Relaxed structures: BaCaAu2As2

In BaCaAu2As2, a fraction x of the As atoms was replaced by P. Every composition used one cell of 12 atoms with 4 of these sites, and the atoms and the lattice relaxed.

BaCaAu2As2 (C2/m), relaxed in r2SCAN:
{"group": "C2/m", "cell": {"a": 7.778, "b": 4.493, "c": 8.503, "beta": 90.02}, "sites": [["As", "4i", 0.1667, 0.5, 0.2659], ["Au", "4i", 0.1667, 0.5, 0.7171], ["Ba", "2a", 0, 0, 0], ["Ca", "2c", 0, 0, 0.5]]}

BaCaAu2As2 (C2/m), relaxed in PBEsol:
{"group": "C2/m", "cell": {"a": 7.713, "b": 4.454, "c": 8.359, "beta": 90.01}, "sites": [["As", "4i", "1/6", 0.5, 0.2649], ["Au", "4i", 0.1667, 0.5, 0.7165], ["Ba", "2a", 0, 0, 0], ["Ca", "2c", 0, 0, 0.5]]}

BaCaAu2As2 (C2/m), relaxed in HSE06:
{"group": "C2/m", "cell": {"a": 7.777, "b": 4.492, "c": 8.515, "beta": 90.02}, "sites": [["As", "4i", 0.1667, 0.5, 0.2646], ["Au", "4i", 0.1668, 0.5, 0.7176], ["Ba", "2a", 0, 0, 0], ["Ca", "2c", 0, 0, 0.5]]}

Ba2Ca2Au4As3P (Cm), relaxed in PBEsol:
{"group": "Cm", "cell": {"a": 18.405, "b": 4.413, "c": 7.654, "beta": 114.56}, "sites": [["As", "2a", 0.1338, 0.5, 0.9684], ["As", "2a", 0.3676, 0.5, 0.5343], ["As", "2a", 0.3677, 0, 0.0344], ["Au", "2a", 0.1403, 0.5, 0.3191], ["Au", "2a", 0.1405, 0, 0.7941], ["Au", "2a", 0.3574, 0.5, 0.1911], ["Au", "2a", 0.3594, 0, 0.693], ["Ba", "2a", 0.0004, 0.5, 0.499], ["Ba", "2a", 0.0014, 0, 0.0031], ["Ca", "2a", 0.2484, 0, 0.2501], ["Ca", "2a", 0.25, 0.5, 0.7492], ["P", "2a", 0.133, 0, 0.4641]]}

Ba2Ca2Au4As3P (Cm), relaxed in HSE06:
{"group": "Cm", "cell": {"a": 18.684, "b": 4.455, "c": 7.72, "beta": 114.37}, "sites": [["As", "2a", 0.1331, 0.5, 0.9675], ["As", "2a", 0.3676, 0.5, 0.5345], ["As", "2a", 0.3678, 0, 0.0346], ["Au", "2a", 0.1402, 0.5, 0.3192], ["Au", "2a", 0.1403, 0, 0.7942], ["Au", "2a", 0.3583, 0.5, 0.1918], ["Au", "2a", 0.3597, 0, 0.6931], ["Ba", "2a", 0.0004, 0.5, 0.4992], ["Ba", "2a", 0.0015, 0, 0.003], ["Ca", "2a", 0.2484, 0, 0.2496], ["Ca", "2a", 0.2502, 0.5, 0.7497], ["P", "2a", 0.1325, 0, 0.4635]]}

BaCaAu2AsP (C2/m), relaxed in PBEsol:
{"group": "C2/m", "cell": {"a": 18.4, "b": 4.37, "c": 7.591, "beta": 114.33}, "sites": [["As", "4i", 0.1163, 0.5, 0.2816], ["Au", "4i", 0.1091, 0.5, 0.9309], ["Au", "4i", 0.1105, 0, 0.457], ["Ba", "4i", 0.2491, 0, 0.246], ["Ca", "2a", 0, 0, 0], ["Ca", "2d", 0, 0.5, 0.5], ["P", "4i", 0.117, 0, 0.7861]]}

BaCaAu2AsP (C2/m), relaxed in HSE06:
{"group": "C2/m", "cell": {"a": 18.649, "b": 4.415, "c": 7.658, "beta": 114.19}, "sites": [["As", "4i", 0.1168, 0.5, 0.2824], ["Au", "4i", 0.1094, 0.5, 0.931], ["Au", "4i", 0.1106, 0, 0.4567], ["Ba", "4i", 0.249, 0, 0.2462], ["Ca", "2a", 0, 0, 0], ["Ca", "2d", 0, 0.5, 0.5], ["P", "4i", 0.1174, 0, 0.7866]]}

Ba2Ca2Au4AsP3 (Cm), relaxed in PBEsol:
{"group": "Cm", "cell": {"a": 18.38, "b": 4.333, "c": 7.521, "beta": 114.14}, "sites": [["As", "2a", 0.3659, 0.5, 0.201], ["Au", "2a", 0.1389, 0, 0.4724], ["Au", "2a", 0.1405, 0.5, 0.9742], ["Au", "2a", 0.3601, 0, 0.0139], ["Au", "2a", 0.3605, 0.5, 0.5389], ["Ba", "2a", 0.0008, 0.5, 0.5025], ["Ba", "2a", 0.0017, 0, 0.0005], ["Ca", "2a", 0.2481, 0.5, 0.7472], ["Ca", "2a", 0.2496, 0, 0.2513], ["P", "2a", 0.1336, 0, 0.8002], ["P", "2a", 0.1337, 0.5, 0.3004], ["P", "2a", 0.3665, 0, 0.6974]]}

Ba2Ca2Au4AsP3 (Cm), relaxed in HSE06:
{"group": "Cm", "cell": {"a": 18.599, "b": 4.382, "c": 7.593, "beta": 114.07}, "sites": [["As", "2a", 0.3666, 0.5, 0.5319], ["Au", "2a", 0.139, 0, 0.8057], ["Au", "2a", 0.1402, 0.5, 0.3066], ["Au", "2a", 0.3602, 0, 0.706], ["Au", "2a", 0.3604, 0.5, 0.1817], ["Ba", "2a", 0.0007, 0.5, 0.4992], ["Ba", "2a", 0.0016, 0, 0.0028], ["Ca", "2a", 0.2482, 0.5, 0.7487], ["Ca", "2a", 0.2499, 0, 0.2487], ["P", "2a", 0.1331, 0, 0.4663], ["P", "2a", 0.1332, 0.5, 0.9662], ["P", "2a", 0.367, 0, 0.0363]]}

BaCaAu2P2 (C2/m), relaxed in r2SCAN:
{"group": "C2/m", "cell": {"a": 7.523, "b": 4.343, "c": 8.496, "beta": 90.0}, "sites": [["Au", "4i", 0.1667, 0.5, 0.279], ["Ba", "2a", 0, 0, 0], ["Ca", "2c", 0, 0, 0.5], ["P", "4i", 0.1666, 0.5, 0.7314]]}

BaCaAu2P2 (C2/m), relaxed in PBEsol:
{"group": "C2/m", "cell": {"a": 7.448, "b": 4.295, "c": 8.391, "beta": 90.03}, "sites": [["Au", "4i", 0.1666, 0.5, 0.2784], ["Ba", "2a", 0, 0, 0], ["Ca", "2c", 0, 0, 0.5], ["P", "4i", 0.1664, 0.5, 0.7319]]}

BaCaAu2P2 (C2/m), relaxed in HSE06:
{"group": "C2/m", "cell": {"a": 7.525, "b": 4.347, "c": 8.479, "beta": 90.02}, "sites": [["Au", "4i", 0.1668, 0.5, 0.7215], ["Ba", "2a", 0, 0, 0], ["Ca", "2c", 0, 0, 0.5], ["P", "4i", 0.1668, 0.5, 0.2669]]}
